Relaxed structures: FeS2

Hydrostatic pressure was applied to FeS2. The atoms and the lattice relaxed at each pressure.

FeS2 (Pa-3), relaxed in r2SCAN (our DFT code):
{"group": "Pa-3", "cell": {"a": 5.403}, "sites": [["Fe", "4a", 0, 0, 0], ["S", "8c", 0.115, 0.615, 0.885]]}

FeS2 (Pa-3), relaxed in PBEsol+U (VASP):
{"group": "Pa-3", "cell": {"a": 5.387}, "sites": [["Fe", "4a", 0, 0, 0], ["S", "8c", 0.1134, 0.6134, 0.8866]]}

FeS2 (Pa-3), relaxed in LDA (CP2K):
{"group": "Pa-3", "cell": {"a": 5.296}, "sites": [["Fe", "4a", 0, 0, 0], ["S", "8c", 0.1184, 0.6184, 0.8816]]}

FeS2 (Pa-3), at 5 GPa, relaxed in r2SCAN (our DFT code):
{"group": "Pa-3", "cell": {"a": 5.349}, "sites": [["Fe", "4a", 0, 0, 0], ["S", "8c", 0.1155, 0.6155, 0.8845]]}

FeS2 (Pa-3), at 5 GPa, relaxed in PBEsol+U (VASP):
{"group": "Pa-3", "cell": {"a": 5.326}, "sites": [["Fe", "4a", 0, 0, 0], ["S", "8c", 0.1142, 0.6142, 0.8858]]}

FeS2 (Pa-3), at 5 GPa, relaxed in LDA (CP2K):
{"group": "Pa-3", "cell": {"a": 5.254}, "sites": [["Fe", "4a", 0, 0, 0], ["S", "8c", 0.1185, 0.6185, 0.8815]]}

FeS2 (Pa-3), at 10 GPa, relaxed in r2SCAN (our DFT code):
{"group": "Pa-3", "cell": {"a": 5.303}, "sites": [["Fe", "4a", 0, 0, 0], ["S", "8c", 0.1159, 0.6159, 0.8841]]}

FeS2 (Pa-3), at 10 GPa, relaxed in PBEsol+U (VASP):
{"group": "Pa-3", "cell": {"a": 5.274}, "sites": [["Fe", "4a", 0, 0, 0], ["S", "8c", 0.1148, 0.6148, 0.8852]]}

FeS2 (Pa-3), at 10 GPa, relaxed in LDA (CP2K):
{"group": "Pa-3", "cell": {"a": 5.216}, "sites": [["Fe", "4a", 0, 0, 0], ["S", "8c", 0.1186, 0.6186, 0.8814]]}

FeS2 (Pa-3), at 15 GPa, relaxed in r2SCAN (our DFT code):
{"group": "Pa-3", "cell": {"a": 5.262}, "sites": [["Fe", "4a", 0, 0, 0], ["S", "8c", 0.1162, 0.6162, 0.8838]]}

FeS2 (Pa-3), at 15 GPa, relaxed in PBEsol+U (VASP):
{"group": "Pa-3", "cell": {"a": 5.229}, "sites": [["Fe", "4a", 0, 0, 0], ["S", "8c", 0.1154, 0.6154, 0.8846]]}

FeS2 (Pa-3), at 15 GPa, relaxed in LDA (CP2K):
{"group": "Pa-3", "cell": {"a": 5.181}, "sites": [["Fe", "4a", 0, 0, 0], ["S", "8c", 0.1186, 0.6186, 0.8814]]}
